Relaxed structures: CuAg3Cl4

In CuAg3Cl4, every Cu atom was replaced by Li or Au. Each began in the structure of CuAg3Cl4, and the atoms and the lattice relaxed within its symmetry.

CuAg3Cl4 (P-43m), relaxed in PBEsol+U (Quantum ESPRESSO):
{"group": "P-43m", "cell": {"a": 5.752}, "sites": [["Ag", "3d", 0, 0, 0.5], ["Cl", "4e", 0.2658, 0.2658, 0.7342], ["Cu", "1b", 0.5, 0.5, 0.5]]}

CuAg3Cl4 (P-43m), relaxed in r2SCAN+D3(BJ) (GPAW):
{"group": "P-43m", "cell": {"a": 5.793}, "sites": [["Ag", "3d", 0, 0, 0.5], ["Cl", "4e", 0.2697, 0.2697, 0.7303], ["Cu", "1b", 0.5, 0.5, 0.5]]}

CuAg3Cl4 (P-43m), relaxed in optB88-vdW (SIESTA):
{"group": "P-43m", "cell": {"a": 5.884}, "sites": [["Ag", "3d", 0, 0, 0.5], ["Cl", "4e", 0.2689, 0.2689, 0.7311], ["Cu", "1b", 0.5, 0.5, 0.5]]}

LiAg3Cl4 (P-43m), relaxed in PBEsol+U (Quantum ESPRESSO):
{"group": "P-43m", "cell": {"a": 5.774}, "sites": [["Ag", "3d", 0, 0, 0.5], ["Cl", "4e", 0.2633, 0.2633, 0.7367], ["Li", "1b", 0.5, 0.5, 0.5]]}

LiAg3Cl4 (P-43m), relaxed in optB88-vdW (SIESTA):
{"group": "P-43m", "cell": {"a": 5.902}, "sites": [["Ag", "3d", 0, 0, 0.5], ["Cl", "4e", 0.2669, 0.2669, 0.7331], ["Li", "1b", 0.5, 0.5, 0.5]]}

Ag3AuCl4 (P-43m), unstable to distortion according to a learned potential, relaxed in PBEsol+U (Quantum ESPRESSO):
{"group": "P-43m", "cell": {"a": 5.88}, "sites": [["Ag", "3d", 0, 0, 0.5], ["Au", "1b", 0.5, 0.5, 0.5], ["Cl", "4e", 0.2509, 0.2509, 0.7491]]}

Ag3AuCl4 (P-43m), unstable to distortion according to a learned potential, relaxed in r2SCAN+D3(BJ) (GPAW):
{"group": "P-43m", "cell": {"a": 5.953}, "sites": [["Ag", "3d", 0, 0, 0.5], ["Au", "1b", 0.5, 0.5, 0.5], ["Cl", "4e", 0.2501, 0.2501, 0.7499]]}

Ag3AuCl4 (P-43m), unstable to distortion according to a learned potential, relaxed in optB88-vdW (SIESTA):
{"group": "P-43m", "cell": {"a": 6.038}, "sites": [["Ag", "3d", 0, 0, 0.5], ["Au", "1b", 0.5, 0.5, 0.5], ["Cl", "4e", 0.249, 0.249, 0.751]]}
